Relaxed structures: Cd5S3Se2

Films of Cd5S3Se2 with (11-20) faces were cut to different thicknesses. Each has the bulk's composition, and bare surfaces. Indices refer to the conventional cell of the ordered crystal (R3m). On the cubic axes of the simpler crystal in which S and Se aren't told apart, (11-20) is of the type {110}. The in-plane lattice was held at the bulk's, and all atoms relaxed.

The (11-20) surface of Cd5S3Se2 (R3m), 4.2 Å film, relaxed in PBEsol (Quantum ESPRESSO):
20
Lattice="17.3253 0 0 -1.0158 7.1948 0 0 0 15.0973" pbc="T T F"
Se 1.895 4.138 6.179
Se 12.087 5.535 6.181
S 16.154 1.238 6.382
S 9.01 2.641 6.391
S 4.946 7.033 6.386
Cd 13.926 0.56 7.216
Cd 6.779 2.007 7.23
Cd -0.372 3.431 7.194
Cd 9.816 4.836 7.19
Cd 2.72 6.354 7.223
Cd 10.324 1.238 7.907
Cd 3.228 2.756 7.875
Cd 13.418 4.158 7.881
Cd 6.271 5.605 7.867
Cd -0.88 7.029 7.903
S 5.454 3.435 8.711
S 15.646 4.835 8.715
S 8.503 6.238 8.706
Se 2.403 0.54 8.918
Se 12.595 1.937 8.917

The (11-20) surface of Cd5S3Se2 (R3m), 6.3 Å film, relaxed in PBEsol (Quantum ESPRESSO):
30
Lattice="17.3253 0 0 -1.0158 7.1948 0 0 0 17.1947" pbc="T T F"
Se 2.047 3.938 6.249
Se 12.225 5.36 6.251
S 16.288 1.12 6.412
S 9.089 2.555 6.422
S 5.129 6.881 6.417
Cd 13.946 0.55 6.867
Cd 6.756 2.004 6.943
Cd -0.379 3.435 6.929
Cd 9.799 4.855 6.927
Cd 2.786 6.312 6.869
Cd 17.125 0.142 8.597
Se 2.434 0.495 8.597
Cd 9.949 1.571 8.597
Se 12.581 1.925 8.597
Cd 2.94 3.101 8.597
S 5.486 3.397 8.597
Cd 13.125 4.523 8.597
S 15.676 4.81 8.597
Cd 6.001 5.907 8.597
S 8.537 6.234 8.597
Cd 13.946 0.55 10.327
Cd 6.756 2.004 10.252
Cd -0.379 3.435 10.265
Cd 9.799 4.855 10.268
Cd 2.786 6.312 10.325
S 16.288 1.12 10.782
S 9.089 2.555 10.773
S 5.129 6.881 10.778
Se 2.047 3.938 10.946
Se 12.225 5.36 10.944

The (11-20) surface of Cd5S3Se2 (R3m), 8.4 Å film, relaxed in PBEsol (Quantum ESPRESSO):
40
Lattice="17.3253 0 0 -1.0158 7.1948 0 0 0 19.292" pbc="T T F"
Se 2.035 3.97 6.157
Se 12.177 5.395 6.157
S 16.277 1.126 6.404
S 9.099 2.56 6.416
S 5.099 6.899 6.403
Cd 13.97 0.501 6.994
Cd 2.793 6.276 7.002
Cd 6.813 1.96 7.092
Cd -0.307 3.391 7.055
Cd 9.837 4.822 7.072
Cd 13.222 4.419 8.337
Cd 3.055 3.007 8.356
Cd 17.185 0.063 8.466
Cd 10.043 1.485 8.457
Cd 6.043 5.837 8.454
Se 2.465 0.461 8.716
Se 12.643 1.877 8.724
S 5.546 3.353 8.704
S 15.718 4.759 8.67
S 8.551 6.19 8.697
S 16.226 1.162 10.622
S 9.059 2.592 10.595
Se 1.958 4.059 10.576
Se 12.135 5.474 10.568
S 5.038 6.951 10.588
Cd 6.551 2.239 10.838
Cd 16.677 3.66 10.826
Cd 9.535 5.082 10.834
Cd 2.547 6.604 10.936
Cd 13.73 0.822 10.955
Cd 10.345 1.225 12.22
Cd 6.306 5.557 12.2
Cd -0.815 6.988 12.237
Cd 3.301 2.678 12.29
Cd 13.462 4.099 12.298
S 5.607 3.302 12.889
S 15.769 4.724 12.888
S 8.591 6.158 12.876
Se 2.543 0.373 13.135
Se 12.684 1.798 13.135
